Relaxed structures: Ni

One point defect at a time was put into pure Ni: Ni vacancy; Ni interstitial; B interstitial. The perfect cell has 27 atoms. Its lattice was held, and the atoms relaxed.

A neutral Ni vacancy in Ni (Fm-3m), 27-atom cell, spin-polarized, relaxed in r2SCAN (VASP):
{"group": "Fm-3m", "cell": {"a": 10.439}, "sites": [["Ni", "24e", 0, 0, 0.3318], ["Ni", "32f", 0.1669, 0.1669, 0.3331], ["Ni", "48h", 0, 0.1648, 0.1648]]}

A neutral Ni interstitial in Ni (Fm-3m), 27-atom cell, spin-polarized, relaxed in r2SCAN (VASP):
{"group": "Fm-3m", "cell": {"a": 10.439}, "sites": [["Ni", "4a", 0, 0, 0], ["Ni", "4b", 0, 0, 0.5], ["Ni", "24e", 0, 0, 0.3021], ["Ni", "32f", 0.1656, 0.1656, 0.3344], ["Ni", "48h", 0, 0.1679, 0.1679]]}

A neutral B interstitial in Ni (Fm-3m), 27-atom cell, spin-polarized, relaxed in r2SCAN (VASP):
{"group": "Fm-3m", "cell": {"a": 10.439}, "sites": [["B", "4b", 0, 0, 0.5], ["Ni", "4a", 0, 0, 0], ["Ni", "24e", 0, 0, 0.3211], ["Ni", "32f", 0.1676, 0.1676, 0.3324], ["Ni", "48h", 0, 0.1671, 0.1671]]}

A neutral B interstitial in Ni (Fm-3m), 27-atom cell, spin-polarized, relaxed in PBEsol (VASP):
{"group": "Fm-3m", "cell": {"a": 10.389}, "sites": [["B", "4b", 0, 0, 0.5], ["Ni", "4a", 0, 0, 0], ["Ni", "24e", 0, 0, 0.3212], ["Ni", "32f", 0.1675, 0.1675, 0.3325], ["Ni", "48h", 0, 0.1671, 0.1671]]}
